Relaxed structures: YInN2

In YInN2, one In atom in 8 was replaced by Mg, Ti or Zr. All runs used one cell of 32 atoms, in which the atoms and the lattice relaxed.

Mg substituting for In in YInN2 (P4/mmm), 1 in 8, relaxed in PBE (VASP):
{"group": "I4/mmm", "cell": {"a": 9.624, "c": 9.626}, "sites": [["In", "2b", 0, 0, 0.5], ["In", "4c", 0, 0.5, 0], ["In", "8h", 0.2484, 0.2484, 0], ["Mg", "2a", 0, 0, 0], ["N", "4d", 0, 0.5, 0.25], ["N", "4e", 0, 0, 0.2418], ["N", "8f", 0.25, 0.25, 0.25], ["N", "8i", 0, 0.2538, 0], ["N", "8j", 0, 0.2475, 0.5], ["Y", "16n", 0, 0.2489, 0.2484]]}

Ti substituting for In in YInN2 (P4/mmm), 1 in 8, relaxed in PBE (VASP):
32
Lattice="6.8448 0.0001 4.788 0 6.8577 4.788 -6.8447 0.0001 4.7879" pbc="T T T"
N -0.013 0.003 2.095
N 3.407 0.013 2.405
Y 1.696 1.724 2.408
In -0.014 0.004 4.846
N 5.309 1.527 4.796
N -1.677 1.648 4.798
N 1.649 1.649 4.798
In -0.014 3.484 4.799
In 3.366 3.501 4.799
N -1.762 5.091 4.798
N 1.735 5.091 4.798
Y -1.709 5.174 7.144
Y 1.681 5.174 7.144
N 3.41 0.013 7.193
Y -1.726 1.727 7.193
Y 1.699 1.727 7.193
Y 5.122 1.724 7.196
N -3.437 3.407 7.191
N -0.014 3.442 7.214
N 3.409 3.407 7.191
Y -5.161 5.171 7.245
Y 5.134 5.171 7.245
N -0.014 0.002 7.444
Ti -0.013 0.3 9.598
N 1.508 1.528 9.584
In -0.014 3.509 9.587
In 3.451 3.501 9.588
N -1.695 5.166 9.586
N 1.668 5.166 9.586
In -3.432 6.842 9.587
In 3.406 6.842 9.587
N -0.014 3.439 11.959

Zr substituting for In in YInN2 (P4/mmm), 1 in 8, relaxed in PBE (VASP):
{"group": "I4/mmm", "cell": {"a": 9.663, "c": 9.658}, "sites": [["In", "2b", 0, 0, 0.5], ["In", "4c", 0, 0.5, 0], ["In", "8h", 0.2498, 0.2498, 0], ["N", "4d", 0, 0.5, 0.25], ["N", "4e", 0, 0, 0.2321], ["N", "8f", 0.25, 0.25, 0.25], ["N", "8i", 0, 0.238, 0], ["N", "8j", 0, 0.2471, 0.5], ["Y", "16n", 0, 0.2503, 0.2502], ["Zr", "2a", 0, 0, 0]]}
